Relaxed structures: BiSb2Te3

In BiSb2Te3, one Te atom in 18 (site 2 of 6) was replaced by Cl or Se. All runs used one cell of 36 atoms, in which the atoms and the lattice relaxed.

BiSb2Te3 (P3m1), relaxed in PBE+D3(BJ) (VASP):
{"group": "P3m1", "cell": {"a": 4.337, "c": 23.476}, "sites": [["Bi", "1a", 0, 0, 0.8771], ["Bi", "1c", "2/3", "1/3", 0.7032], ["Sb", "1a", 0, 0, 0.1298], ["Sb", "1b", "1/3", "2/3", 0.2933], ["Sb", "1b", "1/3", "2/3", 0.5288], ["Sb", "1c", "2/3", "1/3", 0.4629], ["Te", "1a", 0, 0, 0.3657], ["Te", "1a", 0, 0, 0.6272], ["Te", "1b", "1/3", "2/3", 0.0579], ["Te", "1b", "1/3", "2/3", 0.7897], ["Te", "1c", "2/3", "1/3", 0.2118], ["Te", "1c", "2/3", "1/3", 0.9526]]}

Cl substituting for Te (site 2 of 6) in BiSb2Te3 (P3m1), 1 in 18, relaxed in PBE+D3(BJ) (VASP):
{"group": "P31m", "cell": {"a": 7.547, "c": 23.241}, "sites": [["Bi", "3c", 0, 0.3351, 0.122], ["Bi", "3c", 0, 0.6672, 0.2969], ["Cl", "1a", 0, 0, 0.9298], ["Sb", "1a", 0, 0, 0.4726], ["Sb", "1a", 0, 0, 0.7036], ["Sb", "2b", "1/3", "2/3", 0.4719], ["Sb", "2b", "1/3", "2/3", 0.7082], ["Sb", "3c", 0, 0.3469, 0.869], ["Sb", "3c", 0, 0.666, 0.5381], ["Te", "1a", 0, 0, 0.2101], ["Te", "2b", "1/3", "2/3", 0.211], ["Te", "2b", "1/3", "2/3", 0.9424], ["Te", "3c", 0, 0.3339, 0.3734], ["Te", "3c", 0, 0.3348, 0.635], ["Te", "3c", 0, 0.6632, 0.7908], ["Te", "3c", 0, 0.6703, 0.0471]]}

Se substituting for Te (site 2 of 6) in BiSb2Te3 (P3m1), 1 in 18, relaxed in PBE+D3(BJ) (VASP):
{"group": "P31m", "cell": {"a": 7.492, "c": 23.412}, "sites": [["Bi", "3c", 0, 0.3333, 0.7042], ["Bi", "3c", 0, 0.6649, 0.8792], ["Sb", "1a", 0, 0, 0.2917], ["Sb", "1a", 0, 0, 0.5284], ["Sb", "2b", "1/3", "2/3", 0.2917], ["Sb", "2b", "1/3", "2/3", 0.5288], ["Sb", "3c", 0, 0.3335, 0.4624], ["Sb", "3c", 0, 0.6754, 0.1273], ["Se", "1a", 0, 0, 0.0644], ["Te", "1a", 0, 0, 0.7913], ["Te", "2b", "1/3", "2/3", 0.0564], ["Te", "2b", "1/3", "2/3", 0.7907], ["Te", "3c", 0, 0.33, 0.9549], ["Te", "3c", 0, 0.3379, 0.2095], ["Te", "3c", 0, 0.6662, 0.6276], ["Te", "3c", 0, 0.6675, 0.3646]]}
